Relaxed structures: W3MoS8

One point defect at a time was put into W3MoS8: Mo-on-S antisite (site 2 of 4); S vacancy (site 4 of 4). The perfect cell has 24 atoms. Its lattice was held, and the atoms relaxed.

W3MoS8 (Pmm2), relaxed in r2SCAN+rVV10 (VASP):
{"group": "Pmm2", "cell": {"a": 3.174, "b": 12.46, "c": 5.498}, "sites": [["Mo", "1a", 0, 0, 0.8323], ["S", "2g", 0, 0.1251, 0.1671], ["S", "2g", 0, 0.3745, 0.8333], ["S", "2h", 0.5, 0.1252, 0.6662], ["S", "2h", 0.5, 0.3745, 0.3334], ["W", "1b", 0, 0.5, 0.1667], ["W", "1c", 0.5, 0, 0.3345], ["W", "1d", 0.5, 0.5, 0.6667]]}

A neutral Mo-on-S antisite (site 2 of 4) in W3MoS8 (Pmm2), 24-atom cell, spin-polarized, relaxed in r2SCAN+rVV10 (VASP):
24
Lattice="-6.3473 0 0 3.1736 0 5.4981 0 12.4595 0" pbc="T T T"
S -3.174 4.718 0.919
S 0 4.719 0.913
S -3.174 7.853 0.899
S 0 7.854 0.913
Mo -3.174 12.444 0.903
Mo 0 12.443 0.924
S -4.766 1.541 1.834
S -1.582 1.541 1.834
W -4.764 6.291 1.827
W -1.583 6.291 1.827
S -4.785 10.868 1.831
S -1.562 10.868 1.831
S -1.592 4.718 3.659
S 1.592 4.718 3.659
S -1.575 7.852 3.669
S 1.575 7.852 3.669
W -1.563 12.45 3.675
W 1.563 12.45 3.675
S -3.174 1.54 4.591
S 0 1.542 4.587
W -3.174 6.29 4.583
W 0 6.268 4.579
Mo 0 10.447 4.569
S -3.174 10.875 4.608

A neutral Mo-on-S antisite (site 2 of 4) in W3MoS8 (Pmm2), 24-atom cell, spin-polarized, relaxed in rev-vdW-DF2 (VASP):
24
Lattice="-6.3388 0 0 3.1694 0 5.4906 0 12.3775 0" pbc="T T T"
S -3.169 4.668 0.919
S 0 4.669 0.913
S -3.169 7.834 0.897
S 0 7.834 0.912
Mo -3.169 12.355 0.896
Mo 0 12.356 0.92
S -4.76 1.547 1.83
S -1.579 1.547 1.83
W -4.758 6.256 1.825
W -1.581 6.256 1.825
S -4.78 10.765 1.821
S -1.559 10.765 1.821
S -1.59 4.667 3.654
S 1.59 4.667 3.654
S -1.572 7.833 3.665
S 1.572 7.833 3.665
W -1.556 12.354 3.671
W 1.556 12.354 3.671
S -3.169 1.545 4.581
S 0 1.554 4.58
W 0 6.232 4.572
W -3.169 6.255 4.577
Mo 0 10.366 4.585
S -3.169 10.771 4.602

A neutral S vacancy (site 4 of 4) in W3MoS8 (Pmm2), 24-atom cell, relaxed in r2SCAN+rVV10 (VASP):
23
Lattice="-6.3473 0 0 3.1736 0 5.4981 0 12.4595 0" pbc="T T T"
S -3.173 4.678 0.914
S -0.001 4.678 0.914
S -3.176 7.805 0.916
S 0.002 7.805 0.916
Mo -3.202 12.447 0.946
Mo 0.028 12.447 0.946
S -4.76 1.544 1.836
S -1.587 1.537 1.805
W -4.76 6.24 1.831
W -1.587 6.243 1.831
S -1.587 10.888 1.852
W 1.587 0.002 3.632
S -1.587 4.679 3.663
S 1.587 4.678 3.664
S -1.587 7.805 3.664
S 1.587 7.805 3.661
W -1.587 12.449 3.656
S -3.197 1.54 4.601
S 0.024 1.54 4.601
W -3.174 6.243 4.58
W 0 6.243 4.58
S -3.17 10.9 4.567
S -0.003 10.9 4.567

A neutral S vacancy (site 4 of 4) in W3MoS8 (Pmm2), 24-atom cell, relaxed in rev-vdW-DF2 (VASP):
23
Lattice="-6.3388 0 0 3.1694 0 5.4906 0 12.3775 0" pbc="T T T"
S -3.169 4.62 0.913
S -0.001 4.62 0.913
S -3.172 7.776 0.915
S 0.003 7.776 0.915
Mo -3.199 12.366 0.944
Mo 0.03 12.366 0.944
S -1.585 1.549 1.8
S -4.754 1.562 1.832
W -4.754 6.196 1.829
W -1.585 6.199 1.828
S -1.585 10.797 1.847
W 1.585 0.002 3.625
S -1.585 4.621 3.658
S 1.585 4.619 3.659
S -1.585 7.776 3.659
S 1.585 7.776 3.656
W -1.585 12.368 3.652
S -3.194 1.553 4.596
S 0.024 1.553 4.596
W -3.17 6.199 4.574
W 0 6.199 4.574
S -3.166 10.806 4.563
S -0.004 10.806 4.563
